Computed properties of HfPtSe2Te2 (C2/m)

HfPtSe2Te2 was modelled from HfSnSe2Te2 (C2/m; itself made from HfSe2 by substitution) by replacing Sn by Pt.

The geometry is from rev-vdW-DF2 (VASP, 450 eV cutoff) under symmetry constraints. Single-point runs followed with the hybrid HSE06 (VASP), r2SCAN+rVV10 (VASP) and MS0 (VASP).

Computing times, on virtual CPUs of a shared AMD EPYC server
Method | k-points | One run
rev-vdW-DF2 (VASP) | 10×6×10 | 1.7 min on 4 CPUs
r2SCAN+rVV10 (VASP) | 10×6×10 | 3.9 min on 4 CPUs
MS0 (VASP) | 10×6×10 | 3.1 min on 4 CPUs
HSE06 (VASP) | 8×6×8 | 39 min on 16 CPUs
One run is the wall time to compute the 6-atom cell from scratch, at fixed geometry with those k-points, plus any analysis of its bands, orbitals and charges, which differs between methods. HSE06 (VASP) takes its exact exchange from every second k-point along each axis.

A machine-learned potential finds that this structure, once disturbed, distorts and gains at least 24 meV per atom. HSE06 tends to make a metal's bands too wide and its moments too large, so a GGA is often nearer to measurement. MS0 is the first meta-GGA “made simple”. The density of states is a broadened average over interpolated bands, and can be 20% or more from the value at the Fermi level itself.

Property | Method and value
Formation energy (eV/atom) | rev-vdW-DF2 gives −0.659
Volume per atom (Å³) | rev-vdW-DF2 gives 25.53
Density of states at E_F (states/eV per atom) | rev-vdW-DF2 gives 0.29, HSE06 gives 0.10, r2SCAN+rVV10 gives 0.20, MS0 gives 0.21

It has no band gap in rev-vdW-DF2. It has none in HSE06 either.

{"space_group": "C2/m (No. 12)", "abc_angstrom": [13.518, 3.876, 6.425], "angles": [90, 114.52, 90], "sites": [["Se", "4i", 0.122, 0, 0.4343], ["Pt", "2a", 0, 0, 0], ["Te", "4i", 0.3608, 0, 0.0174], ["Hf", "2d", 0, 0.5, 0.5]]}